Relaxed structures: BaTaO3

In BaTaO3, every Ba atom was replaced by Mg, Ca, Sr or Pb. Each began in the structure of BaTaO3, and the atoms and the lattice relaxed within its symmetry.

MgTaO3 (Pm-3m), unstable to distortion according to a learned potential, relaxed in PBEsol (VASP):
{"group": "Pm-3m", "cell": {"a": 3.967}, "sites": [["Mg", "1b", 0.5, 0.5, 0.5], ["O", "3d", 0, 0, 0.5], ["Ta", "1a", 0, 0, 0]]}

SrTaO3 (Pm-3m), held on the lattice of BaTaO3, relaxed in PBEsol (VASP):
{"group": "Pm-3m", "cell": {"a": 4.083}, "sites": [["O", "3d", 0, 0, 0.5], ["Sr", "1b", 0.5, 0.5, 0.5], ["Ta", "1a", 0, 0, 0]]}
